Computed properties of Ba2SrPbTe2S2 (P2/m)

This crystal was derived from Ba2SrPbSe4 (P2/m) by replacing Se by Te, then replacing 50% of the Te by S in an ordered pattern.

Method
r2SCAN: meta-GGA DFT (our DFT code), gave the structure
HSE06: hybrid DFT (our DFT code), at the r2SCAN geometry
PBEsol: plane-wave DFT (our DFT code), relaxed for itself

Computing times, on virtual CPUs of a shared AMD EPYC server
Method | k-points | One run
r2SCAN (our DFT code) | 3×5×3 | 40 s on 1 CPU
PBEsol (our DFT code) | 3×5×3 | 29 s on 1 CPU
v2-sregTM (VASP) | 3×5×3 | not given
MS2 (GPAW) | 3×5×3 | not given
HSE06 (our DFT code) | 2×3×2 | 43 s on 1 CPU
M11 (VASP) | 2×3×2 | not given
HSE06+BSE (VASP) | 4×6×4 | not given
One run is the wall time to compute the 8-atom cell from scratch, at fixed geometry with those k-points, plus any analysis of its bands, orbitals and charges, which differs between methods. The time of a method with +BSE in its name includes its semilocal bands and screening, but not the run whose gap it borrows.

A machine-learned potential finds that this structure, once disturbed, distorts and gains at least 15 meV per atom. Spin-orbit coupling is left out of the properties listed below, though the crystal holds Pb and Te. The formation energy's elemental references include the S8 molecule.

Structure
{"space_group": "P2/m (No. 10)", "abc_angstrom": [8.048, 4.625, 8.087], "angles": [90, 109.82, 90], "sites": [["S", "2m", 0.7414, 0, 0.2433], ["Te", "2n", 0.2681, 0.5, 0.2574], ["Sr", "1e", 0.5, 0.5, 0], ["Ba", "1a", 0, 0, 0], ["Ba", "1f", 0, 0.5, 0.5], ["Pb", "1g", 0.5, 0, 0.5]]}

Stability
At 0 K, r2SCAN finds it unstable, with imaginary vibration at the zone centre (down to 54i cm⁻¹).

Properties
Property | r2SCAN | HSE06 | PBEsol
Band gap (eV) | 2.39 | 2.73 | 1.85
Formation energy (eV/atom) | −1.764 | n/a | −1.509
Volume per atom (Å³) | 35.40 | n/a | 33.89
Bulk modulus (GPa) | n/a | n/a | 41

In r2SCAN the gap is indirect; the valence edge is mainly Te p; the conduction edge is mainly Ba d and Sr d. M11 typically makes a semiconductor's gap 4.2 eV too wide. The hybrid M11 in the program VASP disagrees on the band gap, giving 7.06 eV. Excitons were added by the Bethe-Salpeter equation (HSE06+BSE, in VASP), on r2SCAN bands moved rigidly to the gap of HSE06. The equation's k-mesh and limited bands can put its refractive index 5% off, or 10% near the absorption edge. HSE06's gap is often 1 to 3 eV too narrow in a wide-gap crystal, and about 1 eV in a thin film, which puts the excitons too low by as much, and an index up to 15% too high. In HSE06+BSE, the mean refractive index at 589 nm is 3.09.